Relaxed structures: Te4O9

In Te4O9, one Te atom in 8 (4-fold site) was replaced by Mn or Sn. All runs used one cell of 26 atoms, in which the atoms and the lattice relaxed.

Mn substituting for Te (4-fold site) in Te4O9 (R-3), 1 in 8, spin-polarized, relaxed in r2SCAN+rVV10 (VASP):
26
Lattice="4.5471 2.5356 4.8004 -4.7126 2.7017 4.8578 0.0661 -5.2412 4.8242" pbc="T T T"
Te -0.018 -0.006 2.664
O 1.578 -0.167 3.681
O -0.607 1.424 3.819
O -0.896 -1.177 3.878
Te -2.685 0.356 5.922
Te 1.215 -2.209 6.061
Te 1.25 1.903 6.125
O 0.892 -4.088 6.207
O -1.67 2.176 6.207
O -4.334 1.23 6.33
O 2.896 2.82 6.463
O -0.861 -1.951 6.566
O 2.189 0.119 6.72
O -2.02 0.264 7.735
O 0.422 1.728 7.841
Mn -1.414 2.179 7.93
O 1.396 -1.975 7.958
O -3.014 -2.763 8.321
O 4.14 -1.31 8.267
O -1 3.931 8.264
Te -1.25 -2 8.41
Te 2.529 -0.327 8.554
O 0.625 -1.443 10.766
O -1.533 0.157 10.776
O 0.909 1.164 10.859
Te -0.032 -0.084 11.949

Mn substituting for Te (4-fold site) in Te4O9 (R-3), 1 in 8, spin-polarized, relaxed in rev-vdW-DF2 (VASP):
26
Lattice="4.6034 2.5668 4.7924 -4.7564 2.7345 4.8362 0.074 -5.2762 4.7939" pbc="T T T"
Te -0.015 0.007 2.663
O 1.606 -0.178 3.712
O -0.928 -1.164 3.901
O -0.6 1.452 3.863
Te -2.709 0.38 5.868
Te 1.245 -2.189 6.028
Te 1.28 1.919 6.08
O 0.93 -4.107 6.154
O -1.701 2.232 6.192
O -4.396 1.237 6.295
O 2.929 2.891 6.435
O -0.844 -1.937 6.524
O 2.213 0.112 6.691
O -2.03 0.275 7.708
O 0.41 1.747 7.809
Mn -1.427 2.211 7.904
O 1.43 -1.995 7.961
O 4.228 -1.291 8.242
O -1.016 3.967 8.248
O -3.027 -2.801 8.288
Te -1.256 -1.971 8.391
Te 2.572 -0.334 8.558
O 0.638 -1.44 10.653
O -1.521 0.194 10.681
O 0.971 1.174 10.759
Te -0.008 -0.066 11.884

Sn substituting for Te (4-fold site) in Te4O9 (R-3), 1 in 8, relaxed in r2SCAN+rVV10 (VASP) (doubtful: two programs disagree under rev-vdW-DF2):
26
Lattice="4.5982 2.7149 4.8128 -4.774 2.7893 4.9354 -0.0231 -5.1937 4.7069" pbc="T T T"
Te -0.045 0.036 2.696
O 1.507 -0.146 3.803
O -0.963 -1.144 3.858
O -0.603 1.454 3.856
Te -2.792 0.519 5.844
Te 1.098 -2.088 6.043
O -1.773 2.244 6.018
Te 1.322 2.122 6.122
O 0.895 -3.987 6.213
O -4.407 1.384 6.421
O -0.941 -1.914 6.543
O 2.941 3.081 6.472
O 2.239 0.35 6.651
O -2.096 0.312 7.648
O 1.351 -1.761 7.909
O 0.537 1.848 7.874
Sn -1.434 2.35 7.976
O -3.141 -2.673 8.246
O 4.134 -1.083 8.176
Te -1.384 -1.923 8.393
O -1.004 4.259 8.406
Te 2.521 -0.119 8.488
O 0.459 -1.22 10.787
O -1.666 0.451 10.758
O 0.792 1.452 10.807
Te -0.131 0.234 11.908

Sn substituting for Te (4-fold site) in Te4O9 (R-3), 1 in 8, relaxed in rev-vdW-DF2 (VASP) (doubtful: two programs disagree under rev-vdW-DF2):
26
Lattice="4.6441 2.7594 4.801 -4.8097 2.8301 4.9146 -0.0216 -5.2267 4.6643" pbc="T T T"
Te -0.04 0.05 2.668
O 1.519 -0.16 3.83
O -0.985 -1.134 3.856
O -0.592 1.472 3.88
Te -2.786 0.547 5.794
Te 1.103 -2.054 5.994
O -1.759 2.29 6.012
O 0.944 -3.996 6.139
Te 1.332 2.16 6.071
O -4.446 1.401 6.365
O 2.969 3.16 6.409
O -0.954 -1.905 6.487
O 2.244 0.358 6.599
O -2.099 0.325 7.637
O 1.355 -1.759 7.901
O 0.568 1.899 7.873
Sn -1.428 2.377 7.994
O 4.192 -1.054 8.147
O -3.17 -2.721 8.215
Te -1.403 -1.906 8.367
O -1.053 4.333 8.377
Te 2.539 -0.098 8.472
O -1.661 0.55 10.635
O 0.452 -1.189 10.665
O 0.852 1.493 10.721
Te -0.126 0.278 11.831
